Computed properties of Ge2BiGaSe5 (Cm)

Ge2BiGaSe5 was derived from Ge2BiSbSe5 (Cm; itself made from Ge2Sb2Te5 by substitution) by replacing Sb by Ga.

PBEsol: plane-wave DFT (our DFT code), gave the structure
G0W0@r2SCAN: many-body GW (VASP), at the PBEsol geometry
PET-OMat-S: machine-learned potential, relaxed for itself

Computing times, on virtual CPUs of a shared AMD EPYC server
Method | k-points | One run
PBEsol (our DFT code) | 6×6×4 | 91 s on 1 CPU
r2SCAN (our DFT code) | 6×6×4 | 79 s on 1 CPU
TASK (VASP) | 6×6×4 | not given
HSE06 (VASP) | 3×3×2 | not given
G0W0@r2SCAN (VASP) | 3×3×2 | not given
evGW0@r2SCAN (VASP) | 3×3×2 | not given
PET-OMat-S | n/a | under 1 s on 1 CPU
One run is the wall time to compute the 9-atom cell from scratch, at fixed geometry with those k-points, plus any analysis of its bands, orbitals and charges, which differs between methods. Semilocal runs correct the energies, forces and stresses of HSE06 (VASP) for a coarse k-mesh, and a single run's time leaves them out.

A machine-learned potential finds that this structure, once disturbed, distorts and gains at least 27 meV per atom. The G0W0@r2SCAN k-mesh misses a band edge, which was reached by a step of 0.31 eV along the PBEsol bands. Spin-orbit coupling is left out of the properties listed below, though the crystal holds Bi.

Monoclinic, Cm (No. 8), with a = 12.169 Å, b = 5.659 Å, c = 9.077 Å, β = 131.5°
Ge 2a (0.5148, 0, 0.010), 2a (0.7162, 0, 0.629)
Se 2a (0.6195, 0, 0.812), 2a (0.7573, 0, 0.356), 2a (0.9880, 0, 0.940), 2a (0.1792, 0, 0.620), 2a (0.3909, 0, 0.164)
Ga 2a (0.1358, 0, 0.845)
Bi 2a (0.8983, 0, 0.222)

At 0 K, PBEsol finds it unstable, with imaginary vibration at the zone centre (down to 119i cm⁻¹).

Property | Method and value
Band gap (eV) | PBEsol gives 0.51, G0W0@r2SCAN gives 0.96
Formation energy (eV/atom) | PBEsol gives −0.275, PET-OMat-S gives −0.286
Volume per atom (Å³) | PBEsol gives 26.01, PET-OMat-S gives 29.12
Harmonic-mean electron mass (m_e) | PBEsol gives 0.269

In PBEsol the gap is indirect; the valence edge is mainly Se p and Ge s. The self-consistent evGW0@r2SCAN in the program VASP gives a band gap of 0.97 eV. r2SCAN in our DFT code disagrees on the harmonic-mean electron mass, giving 0.479 m_e. The hybrid HSE06 in the program VASP disagrees on the harmonic-mean electron mass, giving 0.431 m_e.